Relaxed structures: InAs

Films of InAs with (110) faces were cut to different thicknesses. Each has the bulk's composition, and bare surfaces. The in-plane lattice was held at the bulk's, and all atoms relaxed.

The (110) surface of InAs (Fm-3m), 4.0 Å film, relaxed in r2SCAN (our DFT code):
4
Lattice="4.0187 0 0 0 5.6834 0 0 0 14.9991" pbc="T T F"
As 2.009 0 6.304
In 2.009 2.842 7.014
In 0 0 7.985
As 0 2.842 8.695

The (110) surface of InAs (Fm-3m), 4.0 Å film, relaxed in PBEsol (GPAW):
4
Lattice="3.9898 0 0 0 5.6424 0 0 0 14.9991" pbc="T T F"
As 1.995 0 6.309
In 1.995 2.821 6.972
In 0 0 8.027
As 0 2.821 8.69

The (110) surface of InAs (Fm-3m), 4.0 Å film, relaxed in r2SCAN+SOC (our DFT code):
4
Lattice="4.0183 0 0 0 5.6827 0 0 0 14.9991" pbc="T T F"
As 2.009 0 6.306
In 2.009 2.841 7.013
In 0 0 7.986
As 0 2.841 8.693

The (110) surface of InAs (Fm-3m), 8.0 Å film, relaxed in r2SCAN (our DFT code):
8
Lattice="4.0187 0 0 0 5.6834 0 0 0 18.9974" pbc="T T F"
As 2.009 0 6.393
In 2.009 2.842 6.717
In 0 0 8.212
As 0 2.842 8.539
As 2.009 0 10.458
In 2.009 2.842 10.785
In 0 0 12.281
As 0 2.842 12.605

The (110) surface of InAs (Fm-3m), 8.0 Å film, relaxed in PBEsol (GPAW):
8
Lattice="3.9898 0 0 0 5.6424 0 0 0 18.9974" pbc="T T F"
As 1.995 0 6.412
In 1.995 2.821 6.72
In 0 0 8.236
As 0 2.821 8.572
As 1.995 0 10.426
In 1.995 2.821 10.762
In 0 0 12.277
As 0 2.821 12.585

The (110) surface of InAs (Fm-3m), 8.0 Å film, relaxed in r2SCAN+SOC (our DFT code):
8
Lattice="4.0183 0 0 0 5.6827 0 0 0 18.9974" pbc="T T F"
As 2.009 0 6.395
In 2.009 2.841 6.719
In 0 0 8.212
As 0 2.841 8.54
As 2.009 0 10.457
In 2.009 2.841 10.785
In 0 0 12.278
As 0 2.841 12.603

The (110) surface of InAs (Fm-3m), 12.0 Å film, relaxed in r2SCAN (our DFT code):
12
Lattice="4.0187 0 0 0 5.6834 0 0 0 22.9957" pbc="T T F"
As 2.009 0 6.423
In 2.009 2.842 6.657
In 0 0 8.278
As 0 2.842 8.504
As 2.009 0 10.458
In 2.009 2.842 10.602
In 0 0 12.394
As 0 2.842 12.538
As 2.009 0 14.491
In 2.009 2.842 14.718
In 0 0 16.339
As 0 2.842 16.573

The (110) surface of InAs (Fm-3m), 12.0 Å film, relaxed in PBEsol (GPAW):
12
Lattice="3.9898 0 0 0 5.6424 0 0 0 22.9957" pbc="T T F"
As 1.995 0 6.426
In 1.995 2.821 6.687
In 0 0 8.28
As 0 2.821 8.56
As 1.995 0 10.441
In 1.995 2.821 10.62
In 0 0 12.376
As 0 2.821 12.555
As 1.995 0 14.436
In 1.995 2.821 14.716
In 0 0 16.309
As 0 2.821 16.57

The (110) surface of InAs (Fm-3m), 12.0 Å film, relaxed in r2SCAN+SOC (our DFT code):
12
Lattice="4.0183 0 0 0 5.6827 0 0 0 22.9957" pbc="T T F"
As 2.009 0 6.423
In 2.009 2.841 6.659
In 0 0 8.273
As 0 2.841 8.507
As 2.009 0 10.458
In 2.009 2.841 10.603
In 0 0 12.392
As 0 2.841 12.538
As 2.009 0 14.489
In 2.009 2.841 14.723
In 0 0 16.337
As 0 2.841 16.573

The (110) surface of InAs (Fm-3m), 16.0 Å film, relaxed in r2SCAN (our DFT code):
16
Lattice="4.0187 0 0 0 5.6834 0 0 0 26.9939" pbc="T T F"
As 2.009 0 6.433
In 2.009 2.842 6.626
In 0 0 8.296
As 0 2.842 8.488
As 2.009 0 10.444
In 2.009 2.842 10.553
In 0 0 12.425
As 0 2.842 12.498
As 2.009 0 14.496
In 2.009 2.842 14.569
In 0 0 16.441
As 0 2.842 16.55
As 2.009 0 18.506
In 2.009 2.842 18.698
In 0 0 20.368
As 0 2.842 20.561

The (110) surface of InAs (Fm-3m), 16.0 Å film, relaxed in PBEsol (GPAW):
16
Lattice="3.9898 0 0 0 5.6424 0 0 0 26.9939" pbc="T T F"
As 1.995 0 6.459
In 1.995 2.821 6.653
In 0 0 8.319
As 0 2.821 8.545
As 1.995 0 10.446
In 1.995 2.821 10.575
In 0 0 12.42
As 0 2.821 12.518
As 1.995 0 14.476
In 1.995 2.821 14.574
In 0 0 16.419
As 0 2.821 16.548
As 1.995 0 18.449
In 1.995 2.821 18.675
In 0 0 20.341
As 0 2.821 20.535

The (110) surface of InAs (Fm-3m), 16.0 Å film, relaxed in r2SCAN+SOC (our DFT code):
16
Lattice="4.0183 0 0 0 5.6827 0 0 0 26.9939" pbc="T T F"
As 2.009 0 6.434
In 2.009 2.841 6.628
In 0 0 8.292
As 0 2.841 8.491
As 2.009 0 10.443
In 2.009 2.841 10.553
In 0 0 12.423
As 0 2.841 12.5
As 2.009 0 14.494
In 2.009 2.841 14.571
In 0 0 16.441
As 0 2.841 16.551
As 2.009 0 18.503
In 2.009 2.841 18.702
In 0 0 20.366
As 0 2.841 20.56
